Relaxed structures from a DFT study of N on O's site in TiO2 (P42/mnm)

They can include metastable forms and reference structures, such as a clean host or a free molecule. Learned potentials proposed many of the starting structures, and made any amorphous part.

A periodic cell (NO51Ti26, charge -1), relaxed in HSE06:
78
Lattice="9.1927 0 -2.9531 0 4.5963 -8.8593 4.5963 9.1927 0" pbc="T T T"
Ti 11.505 11.498 -10.367
O 8.285 5.484 -10.322
Ti 6.898 6.886 -10.334
O 10.083 8.322 -10.325
O 8.294 10.091 -10.336
O 10.089 12.893 -10.334
Ti 4.599 4.582 -8.86
Ti 9.183 4.599 -8.851
Ti 0.067 4.666 -8.86
N 1.411 6.006 -8.859
O 5.999 6.005 -8.859
O 3.204 7.799 -8.861
O 7.786 7.791 -8.861
Ti 4.597 9.193 -8.868
Ti 9.201 9.211 -8.857
O 6.002 10.599 -8.86
O 10.593 10.597 -8.851
O 7.783 12.396 -8.863
O 12.383 12.381 -8.859
O 10.592 5.996 -8.844
O 0.885 3.69 -7.369
O 5.495 3.703 -7.389
O 3.725 5.492 -7.374
O 8.294 5.492 -7.385
Ti 2.275 6.855 -7.432
Ti 6.899 6.902 -7.382
O 5.489 8.299 -7.384
O 10.082 8.302 -7.382
O 3.705 10.085 -7.384
O 8.298 10.09 -7.38
O 12.898 10.093 -7.383
Ti 6.87 11.495 -7.358
Ti 11.502 11.485 -7.393
O 3.197 3.198 -5.914
O 7.79 3.191 -5.908
Ti 4.598 4.595 -5.909
Ti 9.211 4.614 -5.895
O 6.007 6.005 -5.906
O 10.593 6 -5.908
O 3.209 7.808 -5.863
O 7.79 7.791 -5.911
Ti 4.574 9.167 -5.906
Ti 9.187 9.195 -5.911
O 6.005 10.6 -5.908
O 10.595 10.6 -5.907
Ti 2.305 6.903 -4.455
Ti 2.293 2.306 -4.408
Ti 6.907 2.294 -4.443
O 0.888 3.702 -4.428
O 5.504 3.708 -4.436
O 10.084 3.724 -4.439
O 3.712 5.495 -4.437
O 8.296 5.494 -4.429
Ti 6.893 6.881 -4.42
Ti 11.499 6.912 -4.434
O 5.496 8.303 -4.429
O 10.088 8.3 -4.436
O 8.303 10.084 -4.43
O 12.885 10.081 -4.445
O 1.403 1.401 -2.969
O 6.005 1.406 -2.957
O 3.211 3.21 -3.001
O 7.8 3.184 -2.953
Ti 4.574 4.568 -2.962
O 6.008 6.006 -2.957
O 10.59 5.993 -2.952
O 3.193 7.787 -2.953
O 7.793 7.791 -2.953
O 12.362 7.765 -2.956
Ti 4.606 9.189 -2.954
Ti 9.19 9.2 -2.956
Ti 9.2 4.588 -2.943
O 3.726 0.895 -1.491
O 5.491 3.703 -1.48
O 3.707 5.487 -1.482
Ti 6.89 6.895 -1.473
O 5.483 8.287 -1.491
Ti 2.279 2.268 -1.425

A periodic cell (NO51Ti26, net moment 1 μB), relaxed in HSE06:
78
Lattice="9.1927 0 -2.9531 0 4.5963 -8.8593 4.5963 9.1927 0" pbc="T T T"
O 8.286 5.483 -10.337
Ti 6.889 6.898 -10.34
O 10.09 8.28 -10.345
O 8.303 10.08 -10.334
Ti 11.476 11.471 -10.335
O 10.08 12.899 -10.337
Ti 4.611 4.591 -8.864
Ti 9.206 4.621 -8.859
N 1.385 5.982 -8.861
O 5.998 6.006 -8.859
O 3.219 7.816 -8.86
O 7.789 7.785 -8.862
Ti 4.621 9.222 -8.862
Ti 9.19 9.188 -8.854
O 6.007 10.604 -8.864
O 10.595 10.586 -8.853
O 7.795 12.388 -8.866
O 12.379 12.384 -8.864
O 10.607 6.011 -8.843
O 0.887 3.695 -7.383
O 5.491 3.713 -7.387
O 3.688 5.504 -7.397
O 8.3 5.486 -7.38
Ti 2.35 6.919 -7.374
Ti 6.891 6.904 -7.382
O 5.495 8.306 -7.38
O 10.084 8.298 -7.379
O 3.707 10.088 -7.38
O 8.3 10.082 -7.389
O 12.907 10.098 -7.376
Ti 6.894 11.51 -7.376
Ti 11.514 11.494 -7.392
O 3.198 3.201 -5.921
O 7.79 3.188 -5.907
Ti 4.599 4.586 -5.902
Ti 9.188 4.596 -5.907
O 5.998 6.009 -5.91
O 10.594 5.988 -5.9
O 3.21 7.813 -5.856
O 7.791 7.788 -5.91
Ti 4.601 9.196 -5.9
Ti 9.191 9.201 -5.911
O 6.008 10.602 -5.917
O 10.595 10.599 -5.909
Ti 2.283 2.298 -4.43
Ti 6.895 2.286 -4.438
O 0.89 3.703 -4.436
O 5.497 3.713 -4.445
O 10.092 3.685 -4.422
O 3.715 5.501 -4.435
O 8.3 5.483 -4.434
Ti 2.304 6.901 -4.421
Ti 6.898 6.887 -4.435
Ti 11.478 6.886 -4.439
O 5.499 8.307 -4.423
O 10.08 8.299 -4.426
O 8.3 10.086 -4.434
O 12.885 10.08 -4.428
O 1.417 1.416 -2.967
O 5.99 1.408 -2.954
O 3.213 3.213 -3.005
O 7.785 3.187 -2.957
Ti 4.603 4.609 -2.96
O 6.011 6.005 -2.957
O 7.794 7.789 -2.956
O 12.354 7.756 -2.951
Ti 13.738 9.149 -2.951
Ti 9.187 9.193 -2.965
Ti 9.194 4.58 -2.948
O 10.585 5.985 -2.948
O 3.19 7.789 -2.938
Ti 4.626 9.204 -2.948
O 3.69 0.906 -1.469
Ti 2.358 2.346 -1.48
O 5.494 3.709 -1.482
O 3.708 5.49 -1.483
Ti 6.909 6.901 -1.48
O 5.486 8.29 -1.476

A periodic cell (NO51Ti26, charge +5), relaxed in DD-RSH-CAM:
78
Lattice="9.1927 0 -2.9531 0 4.5963 -8.8593 4.5963 9.1927 0" pbc="T T T"
Ti 13.65 13.505 -11.751
O 8.347 5.497 -10.394
Ti 6.894 6.856 -10.347
O 10.061 8.251 -10.331
O 8.307 10.082 -10.307
O 10.092 12.873 -10.329
Ti 11.445 11.437 -10.209
Ti 9.22 4.665 -8.904
O 6.013 5.999 -8.861
O 10.628 6.04 -8.858
O 7.772 7.788 -8.863
Ti 4.678 9.255 -8.872
O 6.015 10.608 -8.86
O 7.8 12.386 -8.873
O 12.368 12.357 -8.865
Ti 4.711 4.541 -8.819
O 3.129 7.771 -8.814
Ti 9.198 9.088 -8.792
O 10.599 10.564 -8.82
Ti 6.992 11.452 -7.467
O 0.906 3.738 -7.436
O 5.461 3.722 -7.353
O 3.685 5.538 -7.399
O 8.298 5.486 -7.427
Ti 6.825 6.984 -7.398
O 5.484 8.327 -7.372
O 3.711 10.091 -7.371
O 8.314 10.089 -7.371
Ti 11.413 6.855 -7.279
O 10.067 8.276 -7.348
O 12.932 10.086 -7.347
Ti 11.516 11.439 -7.344
Ti 2.446 7.081 -7.157
Ti 9.043 4.597 -6.03
O 3.182 3.245 -5.929
O 7.72 3.236 -5.929
Ti 4.582 4.762 -5.942
O 10.584 5.928 -5.874
O 6.014 6.027 -5.902
O 7.791 7.783 -5.91
Ti 4.665 9.372 -5.924
O 6.029 10.65 -5.912
O 3.213 7.848 -5.813
Ti 9.182 9.256 -5.848
O 10.637 10.588 -5.849
Ti 2.343 2.475 -4.564
O 9.914 3.308 -4.517
O 0.881 3.729 -4.469
Ti 7.025 6.865 -4.475
Ti 6.725 2.506 -4.411
O 5.46 3.771 -4.436
O 3.7 5.544 -4.418
O 8.35 5.45 -4.438
Ti 11.372 6.753 -4.369
O 5.53 8.327 -4.422
O 10.058 8.267 -4.426
O 8.295 10.095 -4.403
O 8.77 1.278 -4.331
Ti 4.578 8.957 -3.072
O 6.058 1.382 -2.993
O 3.234 3.255 -3.04
O 10.577 5.913 -2.954
O 7.812 7.778 -2.953
O 12.314 7.759 -2.958
Ti 9.268 9.149 -2.988
O 7.696 3.265 -2.916
Ti 4.642 4.762 -2.939
O 6.023 6.03 -2.948
O 3.16 7.787 -2.909
O 1.266 1.518 -2.779
Ti 9.073 4.62 -2.811
N 0.768 1.938 -1.553
O 3.745 0.874 -1.475
Ti 2.804 2.377 -1.537
O 5.397 3.673 -1.466
O 3.698 5.502 -1.457
Ti 6.915 6.984 -1.514
O 5.472 8.31 -1.457

A periodic cell (NO51Ti26, charge +4, net moment 1 μB), relaxed in DD-RSH-CAM:
78
Lattice="9.1927 0 -2.9531 0 4.5963 -8.8593 4.5963 9.1927 0" pbc="T T T"
N 9.8 6.619 -10.936
O 8.744 5.917 -10.548
O 9.878 7.864 -10.489
Ti 6.752 7.105 -10.356
O 8.344 10.052 -10.331
Ti 11.433 11.401 -10.251
O 10.069 12.862 -10.345
Ti 4.704 4.606 -8.889
O 6.071 5.965 -8.916
O 3.08 7.673 -8.85
O 10.6 10.531 -8.86
O 5.993 10.602 -8.868
O 7.809 12.36 -8.874
O 12.383 12.377 -8.9
Ti 9.381 4.544 -8.751
O 7.729 7.833 -8.847
Ti 4.633 9.291 -8.825
Ti 9.036 9.241 -8.717
O 5.516 3.681 -7.394
O 0.889 3.754 -7.439
O 3.745 5.442 -7.409
O 8.348 5.461 -7.44
Ti 6.953 6.811 -7.393
O 5.442 8.282 -7.393
O 10.054 8.291 -7.392
O 3.701 10.072 -7.384
O 8.29 10.089 -7.362
O 12.928 10.099 -7.371
Ti 11.527 11.496 -7.378
Ti 6.913 11.593 -7.438
Ti 2.623 6.844 -7.253
Ti 11.47 6.922 -7.327
O 3.186 3.181 -5.929
O 7.79 3.176 -5.916
Ti 4.668 4.494 -5.875
Ti 9.143 4.508 -5.899
O 6.027 5.99 -5.926
O 10.601 5.983 -5.912
O 3.206 7.824 -5.864
O 7.786 7.772 -5.924
Ti 4.671 9.211 -5.943
O 6.012 10.603 -5.937
O 10.618 10.571 -5.902
O 1.531 5.937 -5.826
Ti 9.297 9.143 -5.842
Ti 2.352 2.152 -4.505
O 10.057 3.686 -4.452
O 8.306 5.486 -4.475
Ti 11.428 6.789 -4.455
Ti 6.847 6.979 -4.498
Ti 6.889 2.235 -4.388
O 0.91 3.67 -4.432
O 5.472 3.684 -4.433
O 3.766 5.516 -4.443
O 5.505 8.318 -4.431
O 10.078 8.269 -4.41
O 8.325 10.067 -4.432
O 12.949 10.077 -4.4
Ti 9.096 4.69 -3.053
O 1.457 1.426 -2.952
O 3.217 3.228 -3.016
O 7.677 3.282 -3.002
Ti 4.618 4.76 -3.003
O 7.799 7.774 -2.961
Ti 4.572 9.258 -2.988
O 6.052 1.381 -2.916
O 10.577 5.928 -2.935
O 6.028 6.008 -2.949
O 12.332 7.742 -2.945
O 3.186 7.782 -2.911
Ti 9.178 9.173 -2.901
Ti 2.43 2.464 -1.662
O 3.705 0.896 -1.471
O 5.43 3.719 -1.466
O 3.678 5.474 -1.473
Ti 6.97 6.896 -1.514
O 5.515 8.303 -1.46
Ti 4.467 8.883 -0.112

A periodic cell (NO51Ti26, charge +3), relaxed in DD-RSH-CAM:
78
Lattice="9.1927 0 -2.9531 0 4.5963 -8.8593 4.5963 9.1927 0" pbc="T T T"
N 9.893 6.568 -11.034
O 9.94 7.899 -10.578
O 8.806 5.858 -10.482
Ti 6.791 7.087 -10.365
O 8.35 10.045 -10.335
Ti 11.435 11.418 -10.258
O 10.064 12.866 -10.342
Ti 4.674 4.616 -8.874
O 6.069 5.964 -8.915
O 3.136 7.697 -8.875
O 7.752 7.813 -8.851
O 10.607 10.532 -8.868
O 5.997 10.591 -8.87
O 7.805 12.349 -8.868
O 12.376 12.388 -8.9
Ti 9.371 4.565 -8.767
Ti 4.607 9.238 -8.824
Ti 9.05 9.232 -8.72
O 0.898 3.723 -7.426
O 5.51 3.687 -7.393
O 3.716 5.437 -7.415
O 8.332 5.466 -7.431
Ti 6.941 6.81 -7.391
O 5.444 8.274 -7.39
O 10.06 8.294 -7.382
O 3.701 10.067 -7.39
O 8.29 10.075 -7.368
O 12.926 10.097 -7.371
Ti 11.527 11.514 -7.382
Ti 6.88 11.562 -7.437
Ti 2.505 6.846 -7.275
Ti 11.492 6.938 -7.336
O 3.184 3.177 -5.926
O 7.784 3.177 -5.918
Ti 4.632 4.503 -5.885
Ti 9.16 4.536 -5.893
O 6.018 5.993 -5.927
O 10.597 5.998 -5.895
O 7.784 7.769 -5.919
Ti 4.636 9.18 -5.936
O 6.004 10.587 -5.929
O 10.607 10.582 -5.914
O 1.521 5.935 -5.776
O 3.167 7.843 -5.847
Ti 9.286 9.151 -5.842
Ti 2.332 2.166 -4.511
O 10.079 3.701 -4.47
O 8.298 5.481 -4.471
Ti 11.449 6.804 -4.461
Ti 6.86 6.963 -4.493
Ti 6.877 2.248 -4.403
O 0.908 3.676 -4.429
O 5.469 3.688 -4.438
O 3.766 5.515 -4.439
O 5.494 8.306 -4.429
O 10.08 8.279 -4.408
O 8.319 10.07 -4.43
O 12.919 10.081 -4.422
O 1.444 1.42 -2.955
O 3.22 3.217 -3.005
O 7.69 3.26 -3.007
Ti 4.627 4.747 -2.999
Ti 9.119 4.672 -3.036
O 7.793 7.773 -2.958
Ti 4.585 9.263 -2.978
O 6.052 1.375 -2.916
O 10.59 5.939 -2.933
O 6.023 6.011 -2.943
O 3.2 7.78 -2.897
O 12.344 7.776 -2.934
Ti 9.179 9.176 -2.9
Ti 2.418 2.471 -1.645
O 3.691 0.884 -1.465
O 5.463 3.715 -1.475
O 3.687 5.47 -1.469
Ti 6.953 6.906 -1.498
O 5.53 8.339 -1.442
Ti 4.461 8.953 -0.089

A periodic cell (NO51Ti26, charge +2, net moment 1 μB), relaxed in DD-RSH-CAM:
78
Lattice="9.1927 0 -2.9531 0 4.5963 -8.8593 4.5963 9.1927 0" pbc="T T T"
O 10.088 7.602 -10.885
O 8.243 5.461 -10.299
Ti 6.865 6.979 -10.342
O 8.408 9.958 -10.337
Ti 11.464 11.401 -10.277
O 10.076 12.884 -10.331
Ti 9.289 4.742 -8.869
O 3.301 7.764 -8.904
O 10.582 10.524 -8.861
O 6.019 10.622 -8.857
O 12.351 12.32 -8.864
O 7.813 12.361 -8.859
Ti 4.719 4.578 -8.849
O 5.995 6.011 -8.845
O 10.656 6.006 -8.809
O 7.793 7.796 -8.849
Ti 4.689 9.226 -8.842
Ti 9.013 9.322 -8.666
N 1.143 6.446 -8.509
O 5.51 3.682 -7.377
O 0.899 3.774 -7.422
O 3.748 5.432 -7.387
O 8.309 5.493 -7.407
Ti 2.683 6.914 -7.373
Ti 6.926 6.85 -7.367
Ti 11.436 6.957 -7.364
O 5.481 8.305 -7.358
O 10.041 8.317 -7.372
O 3.713 10.076 -7.384
Ti 11.544 11.5 -7.395
Ti 6.846 11.642 -7.411
O 8.255 10.118 -7.321
O 12.928 10.099 -7.347
Ti 9.197 4.498 -5.96
O 3.181 3.202 -5.905
O 7.778 3.175 -5.912
Ti 4.618 4.539 -5.852
O 6.013 6.003 -5.901
O 10.598 6.015 -5.908
O 7.783 7.778 -5.89
Ti 4.624 9.233 -5.899
O 5.987 10.633 -5.917
O 10.581 10.577 -5.886
O 3.184 7.874 -5.835
Ti 9.266 9.167 -5.794
Ti 2.274 2.231 -4.48
O 0.881 3.698 -4.454
O 10.102 3.72 -4.511
Ti 6.865 6.959 -4.467
Ti 6.833 2.277 -4.421
O 5.484 3.705 -4.424
O 3.746 5.506 -4.429
O 8.283 5.467 -4.446
Ti 11.454 6.804 -4.438
O 5.503 8.32 -4.413
O 10.071 8.281 -4.396
O 8.292 10.074 -4.415
O 12.864 10.071 -4.427
Ti 9.09 4.648 -3.068
O 3.217 3.216 -2.978
O 7.728 3.185 -2.979
Ti 4.636 4.734 -2.954
O 1.439 1.436 -2.943
O 5.979 1.406 -2.936
O 10.598 5.922 -2.948
O 6.008 6.03 -2.924
O 3.197 7.791 -2.918
O 7.79 7.777 -2.936
O 12.338 7.768 -2.938
Ti 13.544 9.134 -2.929
Ti 4.562 9.195 -2.933
Ti 9.162 9.211 -2.882
Ti 2.408 2.422 -1.625
O 3.676 0.884 -1.453
O 5.518 3.739 -1.473
O 3.712 5.495 -1.472
Ti 6.853 7.023 -1.477
O 5.51 8.364 -1.416

A periodic cell (NO51Ti26, charge +1), relaxed in DD-RSH-CAM:
78
Lattice="9.1927 0 -2.9531 0 4.5963 -8.8593 4.5963 9.1927 0" pbc="T T T"
O 10.054 7.572 -10.983
O 8.259 5.489 -10.306
Ti 6.886 6.966 -10.349
O 8.406 9.968 -10.339
Ti 11.514 11.451 -10.318
O 10.083 12.888 -10.333
O 3.313 7.782 -8.873
O 7.79 7.802 -8.854
O 10.597 10.542 -8.864
O 6.032 10.614 -8.86
O 7.82 12.346 -8.855
O 12.374 12.352 -8.86
Ti 4.708 4.549 -8.839
Ti 9.215 4.686 -8.848
O 5.993 6.016 -8.849
O 10.638 6.005 -8.826
Ti 4.647 9.175 -8.842
N 1.199 6.368 -8.74
Ti 9.036 9.333 -8.659
O 5.509 3.686 -7.376
O 0.896 3.755 -7.405
O 3.727 5.426 -7.402
O 8.301 5.501 -7.414
Ti 2.542 6.845 -7.356
Ti 6.906 6.873 -7.373
Ti 11.441 6.928 -7.362
O 5.506 8.316 -7.354
O 10.044 8.323 -7.377
O 3.731 10.088 -7.381
O 12.923 10.089 -7.355
Ti 11.538 11.471 -7.386
Ti 6.817 11.611 -7.385
O 8.259 10.111 -7.311
O 3.184 3.205 -5.902
O 7.771 3.177 -5.912
Ti 9.213 4.542 -5.93
Ti 4.614 4.557 -5.856
O 6.01 6.002 -5.905
O 10.595 6.034 -5.913
O 7.79 7.769 -5.882
O 3.165 7.862 -5.877
Ti 4.62 9.23 -5.897
O 5.992 10.631 -5.9
O 10.584 10.58 -5.906
Ti 9.239 9.151 -5.788
O 10.109 3.741 -4.535
Ti 2.293 2.296 -4.431
Ti 6.852 2.281 -4.433
O 0.883 3.706 -4.449
O 5.471 3.704 -4.432
O 3.733 5.515 -4.436
O 8.299 5.456 -4.438
Ti 6.87 6.922 -4.431
Ti 11.524 6.861 -4.415
O 5.496 8.302 -4.416
O 10.078 8.287 -4.389
O 8.297 10.076 -4.409
O 12.861 10.071 -4.444
Ti 9.161 4.615 -3.055
O 3.2 3.225 -2.972
O 7.705 3.198 -2.995
Ti 9.098 0.07 -2.939
O 1.428 1.415 -2.949
O 5.975 1.405 -2.934
Ti 4.577 4.654 -2.949
O 10.621 5.923 -2.93
O 6.01 6.019 -2.926
O 3.202 7.786 -2.921
O 7.797 7.765 -2.937
O 12.352 7.783 -2.941
Ti 4.611 9.191 -2.934
Ti 9.175 9.216 -2.901
Ti 2.368 2.314 -1.5
O 5.508 3.734 -1.484
O 3.715 5.498 -1.467
Ti 6.89 6.939 -1.466
O 3.665 0.869 -1.445
O 5.531 8.378 -1.416

A periodic cell (NO51Ti26, charge -1), relaxed in DD-RSH-CAM:
78
Lattice="9.1927 0 -2.9531 0 4.5963 -8.8593 4.5963 9.1927 0" pbc="T T T"
Ti 11.503 11.496 -10.365
O 8.287 5.481 -10.32
Ti 6.899 6.885 -10.334
O 10.078 8.328 -10.326
O 8.296 10.088 -10.335
O 10.086 12.896 -10.334
Ti 4.598 4.583 -8.86
Ti 9.186 4.599 -8.852
Ti 0.066 4.664 -8.859
N 1.413 6.008 -8.859
O 6.004 6.007 -8.859
O 3.203 7.797 -8.862
O 7.782 7.787 -8.861
Ti 4.596 9.192 -8.867
Ti 9.201 9.211 -8.858
O 6.005 10.602 -8.861
O 10.597 10.599 -8.851
O 7.781 12.392 -8.863
O 12.38 12.377 -8.858
O 10.598 6.001 -8.844
O 0.883 3.692 -7.368
O 5.492 3.706 -7.39
O 3.731 5.488 -7.374
O 8.298 5.49 -7.385
Ti 2.277 6.858 -7.431
Ti 6.898 6.902 -7.383
O 5.486 8.302 -7.384
O 10.08 8.306 -7.382
O 3.707 10.081 -7.384
O 8.301 10.086 -7.379
O 12.901 10.09 -7.383
Ti 6.871 11.496 -7.361
Ti 11.501 11.486 -7.392
O 3.194 3.195 -5.915
O 7.786 3.187 -5.908
Ti 4.598 4.594 -5.91
Ti 9.21 4.615 -5.896
O 6.011 6.009 -5.906
O 10.596 6.003 -5.908
O 3.207 7.806 -5.86
O 7.787 7.787 -5.911
Ti 4.575 9.168 -5.906
Ti 9.188 9.195 -5.911
O 6.009 10.605 -5.909
O 10.599 10.603 -5.907
Ti 2.306 6.903 -4.453
Ti 2.295 2.306 -4.41
Ti 6.906 2.293 -4.441
O 0.885 3.706 -4.427
O 5.499 3.71 -4.436
O 10.08 3.73 -4.439
O 3.716 5.491 -4.438
O 8.298 5.492 -4.43
Ti 6.894 6.883 -4.421
Ti 11.498 6.909 -4.432
O 5.492 8.306 -4.428
O 10.085 8.302 -4.437
O 8.307 10.08 -4.43
O 12.887 10.079 -4.446
O 1.407 1.405 -2.97
O 6.009 1.408 -2.956
O 3.209 3.208 -3.004
O 7.796 3.182 -2.953
Ti 4.574 4.569 -2.962
O 6.011 6.01 -2.958
O 10.592 5.995 -2.952
O 3.188 7.783 -2.951
O 7.789 7.789 -2.953
O 12.356 7.758 -2.954
Ti 4.604 9.19 -2.952
Ti 9.192 9.199 -2.955
Ti 9.198 4.59 -2.944
O 3.732 0.891 -1.491
O 5.488 3.705 -1.481
O 3.709 5.483 -1.482
Ti 6.889 6.896 -1.474
O 5.48 8.291 -1.492
Ti 2.281 2.271 -1.427

A periodic cell (NO51Ti26, net moment 1 μB), relaxed in DD-RSH-CAM:
78
Lattice="9.1927 0 -2.9531 0 4.5963 -8.8593 4.5963 9.1927 0" pbc="T T T"
O 8.288 5.477 -10.333
Ti 6.89 6.897 -10.339
O 10.088 8.289 -10.346
O 8.305 10.077 -10.334
Ti 11.478 11.472 -10.332
O 10.076 12.902 -10.337
Ti 4.613 4.593 -8.863
Ti 9.207 4.62 -8.857
N 1.394 5.99 -8.86
O 6.001 6.009 -8.859
O 3.21 7.806 -8.861
O 7.787 7.782 -8.862
Ti 4.618 9.217 -8.862
Ti 9.189 9.188 -8.854
O 6.009 10.605 -8.863
O 10.599 10.592 -8.855
O 7.787 12.387 -8.865
O 12.374 12.377 -8.861
O 10.606 6.008 -8.841
O 0.882 3.694 -7.379
O 5.484 3.716 -7.386
O 3.695 5.501 -7.396
O 8.303 5.484 -7.379
Ti 2.35 6.921 -7.361
Ti 6.89 6.904 -7.382
O 5.491 8.309 -7.381
O 10.079 8.302 -7.38
O 3.71 10.085 -7.38
O 8.304 10.08 -7.389
O 12.908 10.094 -7.378
Ti 6.893 11.509 -7.378
Ti 11.513 11.494 -7.391
O 3.191 3.196 -5.92
O 7.788 3.185 -5.907
Ti 4.598 4.586 -5.901
Ti 9.188 4.596 -5.909
O 6.003 6.011 -5.91
O 10.599 5.996 -5.902
O 3.209 7.811 -5.864
O 7.788 7.785 -5.91
Ti 4.602 9.198 -5.9
Ti 9.193 9.202 -5.912
O 6.014 10.606 -5.912
O 10.598 10.603 -5.909
Ti 2.284 2.296 -4.423
Ti 6.895 2.285 -4.438
O 0.887 3.705 -4.435
O 5.494 3.716 -4.444
O 10.091 3.694 -4.422
O 3.718 5.496 -4.434
O 8.305 5.48 -4.436
Ti 2.304 6.901 -4.428
Ti 6.899 6.888 -4.437
Ti 11.48 6.887 -4.438
O 5.496 8.309 -4.424
O 10.078 8.302 -4.426
O 8.304 10.082 -4.434
O 12.886 10.075 -4.432
O 1.414 1.413 -2.971
O 5.997 1.411 -2.954
O 3.212 3.212 -2.999
O 7.785 3.181 -2.956
Ti 4.605 4.61 -2.96
O 6.016 6.007 -2.959
O 7.789 7.787 -2.954
O 12.356 7.758 -2.951
Ti 9.189 9.193 -2.965
Ti 13.741 9.151 -2.951
Ti 9.195 4.585 -2.949
O 10.589 5.99 -2.949
O 3.182 7.781 -2.943
Ti 4.622 9.203 -2.95
O 3.698 0.904 -1.47
Ti 2.356 2.345 -1.493
O 5.492 3.712 -1.481
O 3.711 5.488 -1.481
Ti 6.907 6.9 -1.48
O 5.48 8.291 -1.481
